V2WTa3C6 (P-6)

This crystal was built from VTaC2 (P-6; itself made from TaN by substitution) by replacing 33.3% of the V by W in an ordered pattern.

PBEsol: plane-wave DFT (VASP), gave the structure
PET-OMAD-S: machine-learned potential, relaxed for itself
r2SCAN: meta-GGA DFT (VASP), at the PBEsol geometry

Computing times, on virtual CPUs of a shared server
Method | k-points | One run
PBEsol (VASP) | 7×7×6 | 4 min on 1 CPU
r2SCAN (VASP) | 7×7×6 | 5.4 min on 2 CPUs
PET-OMAD-S | n/a | under 1 s on 1 CPU
One run is the wall time to compute the 12-atom cell from scratch, at fixed geometry with those k-points, plus any analysis of its bands, orbitals and charges, which differs between methods.

The density of states is a broadened average over interpolated bands, and can be 20% or more from the value at the Fermi level itself. The formation energy's elemental references include diamond-cubic C.

The crystal is hexagonal, P-6 (No. 174), with a = 5.107 Å, c = 5.760 Å. Its sites are C 6l (0.0038, 0.4155, 0.263); W 1c (1/3, 2/3, 0); V 1d (1/3, 2/3, 1/2), 1f (2/3, 1/3, 1/2); Ta 2g (0, 0, 0.244), 1e (2/3, 1/3, 0).

At 0 K, PET-OMAD-S finds a vibration that is very soft or unstable.

Property | PBEsol | PET-OMAD-S | r2SCAN
Formation energy (eV/atom) | −0.019 | −0.057 | n/a
Volume per atom (Å³) | 10.84 | 10.87 | n/a
Bulk modulus (GPa) | n/a | 271 | n/a
Density of states within 0.4 eV of E_F (states/eV per atom) | 0.50 | n/a | 0.43

It has no band gap in PBEsol, and the states at the Fermi level are mainly V d and Ta d.